Relaxed structures: CoSi2

The amount of Pd in CoSi2 was varied, by putting it in place of one Co atom in cells of 24 and 12 atoms. In each cell the atoms and the lattice relaxed.

Pd substituting for Co in CoSi2 (Fm-3m), 12.5% Pd, relaxed in PBE (GPAW):
{"group": "Fm-3m", "cell": {"a": 10.839}, "sites": [["Co", "4b", 0, 0, 0.5], ["Co", "24d", 0, 0.25, 0.25], ["Pd", "4a", 0, 0, 0], ["Si", "32f", 0.1241, 0.1241, 0.3759], ["Si", "32f", 0.1316, 0.1316, 0.1316]]}

Pd substituting for Co in CoSi2 (Fm-3m), 25% Pd, relaxed in PBE (GPAW):
{"group": "Pm-3m", "cell": {"a": 5.476}, "sites": [["Co", "3c", 0, 0.5, 0.5], ["Pd", "1a", 0, 0, 0], ["Si", "8g", 0.2602, 0.2602, 0.2602]]}
